Relaxed structures: Ru3Ir2Co5

The amount of Fe in Ru3Ir2Co5 was varied, by putting it in place of one Co atom (site 1 of 5) in cells of 30 and 10 atoms. In each cell the atoms and the lattice relaxed.

Fe substituting for Co (site 1 of 5) in Ru3Ir2Co5 (P3m1), 6.67% Fe, spin-polarized, relaxed in PBEsol (Quantum ESPRESSO):
{"group": "P31m", "cell": {"a": 4.561, "c": 20.442}, "sites": [["Co", "1a", 0, 0, 0.5579], ["Co", "2b", "1/3", "2/3", 0.5578], ["Co", "2b", "1/3", "2/3", 0.9477], ["Co", "3c", 0, 0.6642, 0.8544], ["Co", "3c", 0, 0.6649, 0.0414], ["Co", "3c", 0, 0.6674, 0.6504], ["Fe", "1a", 0, 0, 0.9477], ["Ir", "1a", 0, 0, 0.352], ["Ir", "1a", 0, 0, 0.7533], ["Ir", "2b", "1/3", "2/3", 0.352], ["Ir", "2b", "1/3", "2/3", 0.752], ["Ru", "1a", 0, 0, 0.1405], ["Ru", "2b", "1/3", "2/3", 0.1411], ["Ru", "3c", 0, 0.6666, 0.2438], ["Ru", "3c", 0, 0.6666, 0.459]]}

Fe substituting for Co (site 1 of 5) in Ru3Ir2Co5 (P3m1), 20% Fe, spin-polarized, relaxed in PBEsol (Quantum ESPRESSO) (doubtful):
10
Lattice="2.6398 0 0 -1.3199 2.2861 0 0 0 20.4363" pbc="T T T"
Fe 0 1.524 1.069
Co 1.32 0.762 2.989
Ir 0 1.524 5.068
Co 1.32 0.762 7.142
Co 0 1.524 9.037
Ru 1.32 0.762 11.054
Ir 0 1.524 13.241
Ru 1.32 0.762 15.453
Ru 0 1.524 17.545
Co 1.32 0.762 19.584
